Crystal record: Zr3As4 (I-43d)

This crystal was modelled from Zr3N4 (I-43d) by replacing N by As.

Structure relaxed by r2SCAN in the program VASP. Also run on that structure: mTASK (VASP). Relaxed separately: PBEsol (Quantum ESPRESSO) and the machine-learned potential SevenNet-l3i5.

Computing times, on virtual CPUs of a shared Intel Xeon server
Method | k-points | One run
r2SCAN (VASP) | 6×6×6 | not given
r2SCAN (GPAW) | 6×6×6 | 8.9 min on 8 CPUs
PBEsol (Quantum ESPRESSO) | 6×6×6 | not given
mTASK (VASP) | 6×6×6 | not given
SCAN (VASP) | 6×6×6 | not given
HSE06 (VASP) | 3×3×3 | not given
SevenNet-l3i5 | n/a | under 1 s on 1 CPU
One run is the wall time to compute the 14-atom cell from scratch, at fixed geometry with those k-points, plus any analysis of its bands, orbitals and charges, which differs between methods.

mTASK is a more strongly nonlocal form of the meta-GGA TASK, made for the gaps of low-dimensional materials. The density of states is a broadened average over interpolated bands, and can be 20% or more from the value at the Fermi level itself.

data_Zr3As4
_symmetry_space_group_name_H-M 'I-43d'
_symmetry_Int_Tables_number 220
_cell_length_a 8.168
_cell_length_b 8.168
_cell_length_c 8.168
_cell_angle_alpha 90
_cell_angle_beta 90
_cell_angle_gamma 90
loop_
_atom_site_label
_atom_site_fract_x
_atom_site_fract_y
_atom_site_fract_z
As1 0.1711 0.1711 0.1711
Zr1 0 0.25 0.875

At 0 K, SevenNet-l3i5 finds no imaginary vibration at the zone centre.

Property | Method and value
Formation energy (eV/atom) | r2SCAN gives −1.083, PBEsol gives −1.009, SevenNet-l3i5 gives −0.918
Volume per atom (Å³) | r2SCAN gives 19.46, PBEsol gives 18.81, SevenNet-l3i5 gives 19.47
Bulk modulus (GPa) | SevenNet-l3i5 gives 138
Density of states within 0.4 eV of E_F (states/eV per atom) | r2SCAN gives 0.21, PBEsol gives 0.26, mTASK gives 0.15

It has no band gap in r2SCAN, and the states at the Fermi level are mainly Zr d and As p.